Relaxed structures: Ga6NP5

Biaxial strain was applied to Ga6NP5 in the (001) plane. Positive strain is tensile. The atoms and the rest of the lattice relaxed, so that the only stress is the imposed one.

Ga6NP5 (C222), -1.2% biaxial strain in the (001) plane, relaxed in PBE (VASP):
{"group": "C222", "cell": {"a": 5.292, "b": 15.774, "c": 5.406}, "sites": [["Ga", "4k", 0.25, 0.25, 0.7649], ["Ga", "8l", 0.2255, 0.0738, 0.2785], ["N", "2d", 0, 0, 0.5], ["P", "2b", 0, 0.5, 0], ["P", "4g", 0, 0.1591, 0], ["P", "4h", 0, 0.3354, 0.5]]}

Ga6NP5 (C222), +1.2% biaxial strain in the (001) plane, relaxed in PBE (VASP):
{"group": "C222", "cell": {"a": 5.42, "b": 16.157, "c": 5.297}, "sites": [["Ga", "4k", 0.25, 0.25, 0.7639], ["Ga", "8l", 0.2254, 0.0741, 0.2783], ["N", "2d", 0, 0, 0.5], ["P", "2b", 0, 0.5, 0], ["P", "4g", 0, 0.1598, 0], ["P", "4h", 0, 0.3358, 0.5]]}

Ga6NP5 (C222), +2.4% biaxial strain in the (001) plane, relaxed in PBE (VASP):
{"group": "C222", "cell": {"a": 5.484, "b": 16.349, "c": 5.24}, "sites": [["Ga", "4k", 0.25, 0.25, 0.7634], ["Ga", "8l", 0.2253, 0.0742, 0.2783], ["N", "2d", 0, 0, 0.5], ["P", "2b", 0, 0.5, 0], ["P", "4g", 0, 0.16, 0], ["P", "4h", 0, 0.3359, 0.5]]}

Ga6NP5 (C222), +2.4% biaxial strain in the (001) plane, other dimensions held, relaxed in PBE (VASP):
{"group": "C222", "cell": {"a": 5.484, "b": 16.349, "c": 5.352}, "sites": [["Ga", "4k", 0.25, 0.25, 0.7635], ["Ga", "8l", 0.2253, 0.0742, 0.2779], ["N", "2d", 0, 0, 0.5], ["P", "2b", 0, 0.5, 0], ["P", "4g", 0, 0.16, 0], ["P", "4h", 0, 0.3359, 0.5]]}
